Computed properties of HfWN2 (Cm)

HfWN2 was built from HfMoN2 (C2/m; itself made from MoN by substitution) by replacing Mo by W, then rearranging the W and Hf atoms into a pattern of space group Cm.

PBEsol: plane-wave DFT (Quantum ESPRESSO), gave the structure
PET-OMAD-S: machine-learned potential, relaxed for itself
AM05: plane-wave DFT (VASP), relaxed for itself

Computing times, on virtual CPUs of a shared server
Method | k-points | One run
PBEsol (Quantum ESPRESSO) | 10×10×4 | 6.8 min on 16 CPUs
AM05 (VASP) | 10×10×4 | not given
r2SCAN (VASP) | 10×10×4 | not given
PET-OMAD-S | n/a | under 1 s on 1 CPU
One run is the wall time to compute the 12-atom cell from scratch, at fixed geometry with those k-points, plus any analysis of its bands, orbitals and charges, which differs between methods.

The density of states is a broadened average over interpolated bands, and can be 20% or more from the value at the Fermi level itself.

The crystal is monoclinic (Cm). Its primitive cell in POSCAR format:
HfWN2
1.0
-0.0096 -2.9515 -0.0222
-6.3156 1.4964 0.0062
3.324 0.0412 -6.9149
N W Hf
6 3 3
Direct
0.355 0.71 0.4549
0.6332 0.2663 0.5221
0.0304 0.0609 0.8087
0.3033 0.6065 0.8539
0.6972 0.3944 0.1421
0.9643 0.9285 0.1889
0.3252 0.6503 0.1515
0.6712 0.3424 0.8412
0.1646 0.3292 0.3293
0.5036 0.0071 0.0082
0.0001 0.0002 0.4995
0.8262 0.6524 0.6527

At 0 K, PET-OMAD-S finds it unstable, with imaginary vibration in a supercell of 24 atoms (down to 50i cm⁻¹). In PBEsol another ordering, of space group C2/m, lies 3 meV/atom lower.

Formation energy (eV/atom): PBEsol gives −1.009, PET-OMAD-S gives −0.983, AM05 gives −0.925
Volume per atom (Å³): PBEsol gives 10.75, PET-OMAD-S gives 10.84, AM05 gives 10.66
Bulk modulus (GPa): PET-OMAD-S gives 289
Density of states within 0.4 eV of E_F (states/eV per atom): PBEsol gives 0.35, AM05 gives 0.35

It has no band gap in PBEsol, and the states at the Fermi level are mainly W d and Hf d.